SrSn2Te3 (Pmc21)

The starting structure is a calculated one from the Alexandria database (agm003427516).

Method
The geometry is from HSE06 (our DFT code, 420 eV cutoff) under symmetry constraints. Single-point runs followed with r2SCAN+rVV10 (our DFT code). Values from r2SCAN (our DFT code) and the machine-learned potential MACE-MPA-0 follow a separate relaxation.

Computing times, on virtual CPUs of a shared Intel Xeon server
Method | k-points | One run
HSE06 (our DFT code) | 6×2×3 | 1.9 min on 4 CPUs
HSE06 (VASP) | 5×2×2 | not given
r2SCAN (our DFT code) | 6×2×3 | 2.2 min on 1 CPU
r2SCAN+rVV10 (our DFT code) | 6×2×3 | 1.9 min on 1 CPU
MACE-MPA-0 | n/a | under 1 s on 1 CPU
One run is the wall time to compute the 12-atom cell from scratch, at fixed geometry with those k-points, plus any analysis of its bands, orbitals and charges, which differs between methods. Semilocal runs correct the energies, forces and stresses of HSE06 (VASP) for a coarse k-mesh, and a single run's time leaves them out.

Spin-orbit coupling is left out of the properties listed below, though the crystal holds Te.

Properties
Property | Method and value
Band gap (eV) | HSE06 gives 0.88, r2SCAN gives 0.75, r2SCAN+rVV10 gives 0.72
Formation energy (eV/atom) | HSE06 gives −0.753, r2SCAN gives −0.777, MACE-MPA-0 gives −0.723
Volume per atom (Å³) | HSE06 gives 34.11, r2SCAN gives 34.42, MACE-MPA-0 gives 34.39
Harmonic-mean electron mass (m_e) | r2SCAN gives 0.189
Highest TO phonon at Γ (cm⁻¹) | MACE-MPA-0 gives 135

In HSE06 the gap is nearly direct; the conduction edge is mainly Sn p and Te s. PBEsol in our DFT code disagrees on the band gap, giving 0.34 eV. Local-orbital PBEsol in the program GPAW disagrees on the band gap, giving 0.45 eV.

Stability
At 0 K, PBEsol in our DFT code finds no imaginary vibration at the zone centre, though MACE-MPA-0 finds a vibration that is very soft or unstable.

Structure
The crystal is orthorhombic (Pmc21). Its primitive cell in extended XYZ format, in Å:
12
Lattice="4.3362 0 0 0 11.8436 0 0 0 7.9704" pbc="T T T"
Sr 0 1.483 7.938
Sr 0 10.361 3.952
Sn 0 2.159 4.307
Sn 0 9.685 0.322
Sn 2.168 5.859 4.056
Sn 2.168 5.985 0.071
Te 0 4.446 2.512
Te 0 7.398 6.497
Te 2.168 0.757 2.462
Te 2.168 11.086 6.447
Te 2.168 3.478 6.309
Te 2.168 8.366 2.324